Relaxed structures: In2AsSb

The amount of Sn in In2AsSb was varied, by putting it in place of one In atom (next to 4 As) in cells of 32, 16 and 8 atoms. In each cell the atoms and the lattice relaxed.

In2AsSb (P-4m2), relaxed in LDA (VASP):
{"group": "P-4m2", "cell": {"a": 4.428, "c": 12.452}, "sites": [["As", "2g", 0, 0.5, 0.1161], ["In", "1b", 0.5, 0.5, 0], ["In", "1c", 0.5, 0.5, 0.5], ["In", "2e", 0, 0, 0.2325], ["Sb", "2g", 0, 0.5, 0.6336]]}

In2AsSb (P-4m2), relaxed in r2SCAN+D3(BJ) (GPAW):
{"group": "P-4m2", "cell": {"a": 4.458, "c": 12.549}, "sites": [["As", "2g", 0, 0.5, 0.116], ["In", "1b", 0.5, 0.5, 0], ["In", "1c", 0.5, 0.5, 0.5], ["In", "2e", 0, 0, 0.2324], ["Sb", "2g", 0, 0.5, 0.6337]]}

Sn substituting for In (next to 4 As) in In2AsSb (P-4m2), 6.25% Sn, relaxed in LDA (VASP):
{"group": "I-4m2", "cell": {"a": 8.903, "c": 24.847}, "sites": [["As", "8i", 0, 0.2497, 0.4421], ["As", "8i", 0, 0.2511, 0.9413], ["In", "2b", 0, 0, 0.5], ["In", "2c", 0, 0.5, 0.25], ["In", "2d", 0, 0.5, 0.75], ["In", "4e", 0, 0, 0.2512], ["In", "4f", 0, 0.5, 0.0007], ["In", "16j", 0.2479, 0.2517, 0.3835], ["Sb", "8i", 0, 0.2491, 0.1838], ["Sb", "8i", 0, 0.2515, 0.6826], ["Sn", "2a", 0, 0, 0]]}

Sn substituting for In (next to 4 As) in In2AsSb (P-4m2), 12.5% Sn, relaxed in LDA (VASP):
{"group": "I-42m", "cell": {"a": 6.311, "c": 24.917}, "sites": [["As", "8i", 0.2495, 0.2495, 0.4416], ["In", "2b", 0, 0, 0.5], ["In", "4e", 0, 0, 0.249], ["In", "8h", 0, 0.5, 0.1168], ["Sb", "8i", 0.2479, 0.2479, 0.6834], ["Sn", "2a", 0, 0, 0]]}

Sn substituting for In (next to 4 As) in In2AsSb (P-4m2), 25% Sn, relaxed in LDA (VASP):
8
Lattice="4.5209 0 0 0 4.5209 0 0 0 12.2361" pbc="T T T"
Sn 2.26 2.26 0
As 0 2.26 1.417
In 0 0 2.843
Sb 2.26 0 4.474
In 2.26 2.26 6.118
Sb 0 2.26 7.762
In 0 0 9.393
As 2.26 0 10.819

Sn substituting for In (next to 4 As) in In2AsSb (P-4m2), 25% Sn, relaxed in r2SCAN+D3(BJ) (GPAW):
8
Lattice="4.5624 0 0 0 4.5624 0 0 0 12.2834" pbc="T T T"
Sn 2.281 2.281 0
As 0 2.281 1.413
In 0 0 2.852
Sb 2.281 0 4.492
In 2.281 2.281 6.142
Sb 0 2.281 7.791
In 0 0 9.431
As 2.281 0 10.87
